Relaxed structures: N2S3O

In N2S3O, every S atom was replaced by Se or Te. Each began in the structure of N2S3O, and the atoms and the lattice relaxed within its symmetry.

N2S3O (Cc), relaxed in r2SCAN+D3(BJ) (VASP):
{"group": "Cc", "cell": {"a": 7.586, "b": 9.021, "c": 7.071, "beta": 116.85}, "sites": [["N", "4a", 0.0001, 0.1124, 0.0028], ["N", "4a", 0.2581, 0.217, 0.5533], ["O", "4a", 0.0254, 0.4803, 0.1841], ["S", "4a", 0.0245, 0.2533, 0.8759], ["S", "4a", 0.353, 0.3772, 0.6006], ["S", "4a", 0.3661, 0.0836, 0.4895]]}

N2S3O (Cc), relaxed in rev-vdW-DF2 (VASP):
{"group": "Cc", "cell": {"a": 7.602, "b": 9.14, "c": 7.045, "beta": 117.2}, "sites": [["N", "4a", 0.258, 0.2155, 0.5549], ["N", "4a", 0.499, 0.3857, 0.5004], ["O", "4a", 0.028, 0.4809, 0.187], ["S", "4a", 0.024, 0.2534, 0.872], ["S", "4a", 0.3534, 0.3755, 0.6022], ["S", "4a", 0.3647, 0.0825, 0.4898]]}

N2Se3O (Cc), relaxed in rev-vdW-DF2 (VASP):
{"group": "Cc", "cell": {"a": 8.062, "b": 9.557, "c": 6.928, "beta": 119.24}, "sites": [["N", "4a", 0.2484, 0.291, 0.9407], ["N", "4a", 0.4998, 0.393, 0.5015], ["O", "4a", 0.4595, 0.009, 0.2823], ["Se", "4a", 0.1381, 0.4254, 0.0261], ["Se", "4a", 0.1602, 0.1176, 0.9013], ["Se", "4a", 0.4669, 0.2448, 0.6418]]}

N2Te3O (Cc), relaxed in rev-vdW-DF2 (VASP):
{"group": "Cc", "cell": {"a": 9.393, "b": 8.942, "c": 6.753, "beta": 122.44}, "sites": [["N", "4a", 0.0335, 0.0699, 0.5128], ["N", "4a", 0.2809, 0.3378, 0.5477], ["O", "4a", 0.422, 0.2511, 0.2775], ["Te", "4a", 0.008, 0.1404, 0.0786], ["Te", "4a", 0.0896, 0.4961, 0.3859], ["Te", "4a", 0.3451, 0.2823, 0.9037]]}
